C10H4F2O2Se (Pnma)

C10H4F2O2Se was derived from C10H4F2O2S (Pnma) by replacing S by Se.

Method
Structure relaxed by HSE06+D3 in the program VASP. Relaxed separately: r2SCAN+D3(BJ) (our DFT code), r2SCAN+rVV10 (our DFT code) and rVV10 (our DFT code).

Computing times, on virtual CPUs of a shared AMD EPYC server
Method | k-points | One run
HSE06+D3 (VASP) | 1×2×5 | not given
rVV10 (our DFT code) | 1×2×6 | 70 s on 2 CPUs
r2SCAN+D3(BJ) (our DFT code) | 1×2×6 | 70 s on 4 CPUs
r2SCAN+rVV10 (our DFT code) | 1×2×6 | 32 s on 4 CPUs
r2SCANh (VASP) | 1×1×3 | not given
One run is the wall time to compute the 76-atom cell from scratch, at fixed geometry with those k-points, plus any analysis of its bands, orbitals and charges, which differs between methods. Semilocal runs correct the energies, forces and stresses of HSE06+D3 (VASP) for a coarse k-mesh, and a single run's time leaves them out.

The formation energy's elemental references include diamond-cubic C. HSE06+D3 (VASP): In tests on layered crystals, this functional mostly had a layer's own lattice within 1%, but put the layers 2 to 3% too far apart. The HSE06+D3 k-mesh is coarse, which can put its gap about 0.05 eV off.

Properties
Property | HSE06+D3 | r2SCAN+D3(BJ) | r2SCAN+rVV10 | rVV10
Band gap (eV) | 4.23 | 3.31 | 3.22 | 2.85
Formation energy (eV/atom) | n/a | −0.284 | −0.275 | −0.301
Volume per atom (Å³) | 11.82 | 11.44 | 11.23 | 11.36
Bulk modulus (GPa) | n/a | n/a | n/a | 15
Harmonic-mean electron mass (m_e) | 2.559 | 2.585 | 2.400 | 2.281
Harmonic-mean hole mass (m_e) | 8.59 | 8.11 | 6.46 | 4.17
Shear modulus (GPa) | n/a | n/a | n/a | 5
Highest TO phonon at Γ (cm⁻¹) | n/a | n/a | n/a | 3183

In HSE06+D3 the gap is indirect; the valence edge is mainly Se p, C p and O p.

Stability
At 0 K, rVV10 finds no imaginary vibration at the zone centre.

Structure
Orthorhombic, Pnma (No. 62), with a = 20.163 Å, b = 11.443 Å, c = 3.894 Å
H 8d (0.2052, 0.5454, 0.181), 8d (0.4726, 0.1402, 0.078)
C 8d (0.2163, 0.6373, 0.202), 8d (0.2269, 0.1878, 0.810), 8d (0.1216, 0.1892, 0.047), 8d (0.0673, 0.1310, 0.183), 8d (0.0136, 0.1893, 0.318)
O 8d (0.1724, 0.1249, 0.914)
F 8d (0.0686, 0.0131, 0.180)
Se 4c (0.1546, 3/4, 0.083)